Ta3Nb3V2N8 (P3m1)

The starting structure is that of NbN (P-6m2), with 3/8 of the Nb replaced by Ta and 1/4 of the Nb replaced by V in one ordered arrangement.

Method
PBEsol: plane-wave DFT (VASP), gave the structure
MACE-MPA-0: machine-learned potential, relaxed for itself
LAK: meta-GGA DFT (VASP), at the PBEsol geometry

Computing times, on virtual CPUs of a shared server
Method | k-points | One run
PBEsol (VASP) | 12×12×1 | 2.5 min on 2 CPUs
LAK (VASP) | 12×12×1 | 32 min on 2 CPUs
MACE-MPA-0 | n/a | under 1 s on 1 CPU
One run is the wall time to compute the 16-atom cell from scratch, at fixed geometry with those k-points, plus any analysis of its bands, orbitals and charges, which differs between methods.

The density of states is a broadened average over interpolated bands, and can be 20% or more from the value at the Fermi level itself.

Structure
The crystal is trigonal (P3m1). Its primitive cell in extended XYZ format, in Å:
16
Lattice="-1.4445 2.5019 0 -1.4445 -2.5019 0 0 0 22.4359" pbc="T T T"
N -1.444 0.834 22.403
N -1.444 0.834 2.842
N -1.444 0.834 5.425
N -1.444 0.834 8.303
N -1.444 0.834 11.184
N -1.444 0.834 14.051
N -1.444 0.834 16.941
N -1.444 0.834 19.812
V 0 0 4.139
V 0 0 21.11
Nb 0 0 6.86
Nb 0 0 9.736
Nb 0 0 15.497
Ta 0 0 1.406
Ta 0 0 12.616
Ta 0 0 18.381

Stability
At 0 K, MACE-MPA-0 finds no imaginary vibration in a supercell of 64 atoms.

Properties
Formation energy (eV/atom): PBEsol gives −1.335, MACE-MPA-0 gives −1.013
Volume per atom (Å³): PBEsol gives 10.14, MACE-MPA-0 gives 10.45
Bulk modulus (GPa): MACE-MPA-0 gives 322
Density of states within 0.4 eV of E_F (states/eV per atom): PBEsol gives 0.13, LAK gives 0.08

It has no band gap in PBEsol, and the states at the Fermi level are mainly V d, Nb d and Ta d.